Relaxed structures: ZrCo6Si6

Shear strain was applied to ZrCo6Si6 between [1-100] and [0001]. The strain is the decrease of the right angle between them, in hundredths of a radian. Indices refer to the conventional cell of the ordered crystal (P6/mmm). Only the atoms relaxed in the strained cells.

ZrCo6Si6 (P6/mmm), +1.12% shear strain between [1-100] and [0001], relaxed in r2SCAN (VASP):
{"group": "C2/m", "cell": {"a": 8.428, "b": 4.866, "c": 7.469, "beta": 90.64}, "sites": [["Co", "4i", 0.0001, 0.5, 0.7488], ["Co", "8j", 0.2499, 0.2499, 0.2512], ["Si", "4i", 0.0009, 0, 0.6557], ["Si", "4i", 0.1667, 0.5, 0], ["Si", "4i", 0.1667, 0.5, 0.5], ["Zr", "2a", 0, 0, 0]]}

ZrCo6Si6 (P6/mmm), +1.12% shear strain between [1-100] and [0001], relaxed in PBEsol (VASP):
{"group": "C2/m", "cell": {"a": 8.396, "b": 4.847, "c": 7.479, "beta": 90.64}, "sites": [["Co", "4i", 0.0001, 0.5, 0.7491], ["Co", "8j", 0.2499, 0.2499, 0.2508], ["Si", "4i", 0.0006, 0, 0.6562], ["Si", "4i", 0.1667, 0.5, 0], ["Si", "4i", 0.1667, 0.5, 0.5], ["Zr", "2a", 0, 0, 0]]}

ZrCo6Si6 (P6/mmm), +2.25% shear strain between [1-100] and [0001], relaxed in r2SCAN (VASP):
{"group": "C2/m", "cell": {"a": 8.428, "b": 4.866, "c": 7.469, "beta": 91.29}, "sites": [["Co", "4i", 0.0001, 0.5, 0.7488], ["Co", "8j", 0.2497, 0.2499, 0.2512], ["Si", "4i", 0.0018, 0, 0.6557], ["Si", "4i", 0.1667, 0.5, 0], ["Si", "4i", 0.1668, 0.5, 0.5], ["Zr", "2a", 0, 0, 0]]}

ZrCo6Si6 (P6/mmm), +2.25% shear strain between [1-100] and [0001], relaxed in PBEsol (VASP):
{"group": "C2/m", "cell": {"a": 8.396, "b": 4.847, "c": 7.48, "beta": 91.29}, "sites": [["Co", "4i", 0.0001, 0.5, 0.7491], ["Co", "8j", 0.2497, 0.2498, 0.2508], ["Si", "4i", 0.0012, 0, 0.6562], ["Si", "4i", 0.1667, 0.5, 0], ["Si", "4i", 0.1668, 0.5, 0.5], ["Zr", "2a", 0, 0, 0]]}

ZrCo6Si6 (P6/mmm), +3.38% shear strain between [1-100] and [0001], relaxed in r2SCAN (VASP):
{"group": "C2/m", "cell": {"a": 8.429, "b": 4.866, "c": 7.47, "beta": 91.94}, "sites": [["Co", "4i", 0.0002, 0.5, 0.7487], ["Co", "8j", 0.2496, 0.2498, 0.2511], ["Si", "4i", 0.0027, 0, 0.6556], ["Si", "4i", 0.1667, 0.5, 0], ["Si", "4i", 0.1669, 0.5, 0.5], ["Zr", "2a", 0, 0, 0]]}

ZrCo6Si6 (P6/mmm), +3.38% shear strain between [1-100] and [0001], relaxed in PBEsol (VASP):
{"group": "C2/m", "cell": {"a": 8.397, "b": 4.847, "c": 7.48, "beta": 91.94}, "sites": [["Co", "4i", 0.0002, 0.5, 0.7491], ["Co", "8j", 0.2496, 0.2498, 0.2508], ["Si", "4i", 0.0018, 0, 0.6562], ["Si", "4i", 0.1667, 0.5, 0], ["Si", "4i", 0.1669, 0.5, 0.5], ["Zr", "2a", 0, 0, 0]]}
